Relaxed structures: In2GaSb2As

In In2GaSb2As, one Ga atom in 6 was replaced by Mg or Al. All runs used one cell of 36 atoms, in which the atoms and the lattice relaxed.

Mg substituting for Ga in In2GaSb2As (Cm), 1 in 6, relaxed in PBE:
36
Lattice="-7.464 -6.7377 0.0149 7.464 -6.7377 -0.0149 -5.4515 0 11.5186" pbc="T T T"
Sb -0.8 -11.236 1.477
Sb -0.808 -6.738 1.48
Sb -0.8 -2.24 1.477
Ga 3.981 -8.988 1.799
Ga -3.481 -6.738 1.814
Ga 3.981 -4.488 1.799
Sb -4.029 -8.978 3.25
Sb 3.385 -6.738 3.202
Sb -4.029 -4.497 3.25
In -6.819 -8.963 3.964
In 0.623 -6.738 3.97
In -6.819 -4.513 3.964
As -7.486 -6.738 5.295
As 0.086 -9.002 5.364
As 0.086 -4.474 5.364
In -2.568 -8.975 5.745
In -10.107 -6.738 5.712
In -2.568 -4.501 5.745
Sb -3.509 -11.226 7.242
Sb -3.443 -6.738 7.237
Sb -3.509 -2.249 7.242
Ga 1.274 -8.976 7.578
Mg -6.219 -6.738 7.551
Ga 1.274 -4.5 7.578
Sb -6.787 -9.057 9.028
Sb 0.734 -6.738 8.987
Sb -6.787 -4.419 9.028
In -2.042 -6.738 9.717
In -9.538 -9.017 9.759
In -9.538 -4.458 9.759
As -2.707 -8.963 11.14
As -10.122 -6.738 11.136
As -2.707 -4.512 11.14
In -5.372 -8.991 11.491
In -12.781 -6.738 11.508
In -5.372 -4.484 11.491

Al substituting for Ga in In2GaSb2As (Cm), 1 in 6, relaxed in PBE:
36
Lattice="-7.4432 -6.7178 0.0181 7.4432 -6.7178 -0.0181 -5.4411 0 11.5081" pbc="T T T"
Sb -0.788 -11.195 1.483
Sb -0.789 -6.718 1.481
Sb -0.788 -2.24 1.483
Ga 3.979 -8.957 1.79
Ga -3.463 -6.718 1.808
Ga 3.979 -4.479 1.79
Sb -4.026 -8.957 3.231
Sb 3.416 -6.718 3.214
Sb -4.026 -4.479 3.231
In -6.795 -8.958 3.981
In 0.647 -6.718 3.962
In -6.795 -4.477 3.981
As 0.046 -8.957 5.367
As -7.398 -6.718 5.384
As 0.046 -4.479 5.367
In -2.614 -8.956 5.729
In -10.061 -6.718 5.748
In -2.614 -4.479 5.729
Sb -3.509 -11.195 7.237
Sb -3.512 -6.718 7.234
Sb -3.509 -2.24 7.237
Ga 1.259 -8.955 7.547
Ga 1.259 -4.481 7.547
Al -6.189 -6.718 7.552
Sb -6.747 -8.957 8.982
Sb 0.698 -6.718 8.969
Sb -6.747 -4.478 8.982
In -9.515 -8.959 9.736
In -2.072 -6.718 9.714
In -9.515 -4.477 9.736
As -2.677 -8.956 11.119
As -10.118 -6.718 11.137
As -2.677 -4.479 11.119
In -5.338 -8.958 11.482
In -12.778 -6.718 11.503
In -5.338 -4.478 11.482
